Computed properties of Na2LiCu3Cl6 (P31m)

Na2LiCu3Cl6 was modelled from LiCuCl2 (P3m1; itself made from CuCl by substitution) by replacing 66.7% of the Li by Na in an ordered pattern.

How was it computed?
The geometry is from PBE (our DFT code, 420 eV cutoff) under symmetry constraints. Values from PBE+U (VASP; U = 5.2 eV on Cu d) and the machine-learned potential PET-OMat-S+D3(BJ) follow a separate relaxation.

Computing times, on virtual CPUs of a shared Intel Xeon (Granite Rapids) server
Method | k-points | One run
PBE (our DFT code) | 4×4×4 | 59 s on 1 CPU
PBE+U (VASP) | 4×4×4 | not given
r2SCAN (VASP) | 4×4×4 | not given
PET-OMat-S+D3(BJ) | n/a | under 1 s on 1 CPU
One run is the wall time to compute the 12-atom cell from scratch, at fixed geometry with those k-points, plus any analysis of its bands, orbitals and charges, which differs between methods.

Where are the atoms?
data_Na2LiCu3Cl6
_symmetry_space_group_name_H-M 'P31m'
_symmetry_Int_Tables_number 157
_cell_length_a 6.941
_cell_length_b 6.941
_cell_length_c 6.59
_cell_angle_alpha 90
_cell_angle_beta 90
_cell_angle_gamma 120
loop_
_atom_site_label
_atom_site_fract_x
_atom_site_fract_y
_atom_site_fract_z
Na1 0.3333 0.6667 0.3693
Li1 0 0 0.3825
Cl1 0 0.3055 0.5219
Cl2 0.3333 0.6667 0.9609
Cl3 0 0 0.0071
Cu1 0 0.3234 0.8781

What is known of its stability?
At 0 K, PBE finds no imaginary vibration at the zone centre, though PET-OMat-S+D3(BJ) finds almost no stiffness against one strain. Its PBE energy of mixing from LiCuCl2 and NaCuCl2 in the P3m1 structure is −4 meV/atom.

What does the calculation predict?
Band gap (eV): PBE gives 1.13, PBE+U gives 2.30
Formation energy (eV/atom): PBE gives −1.090, PET-OMat-S+D3(BJ) gives −1.222
Volume per atom (Å³): PBE gives 22.91, PBE+U gives 23.19, PET-OMat-S+D3(BJ) gives 21.48
Bulk modulus (GPa): PBE gives 29

In PBE the gap is direct in this ordered cell; the valence edge is mainly Cu d; the conduction edge is mainly Cu s and Cl s.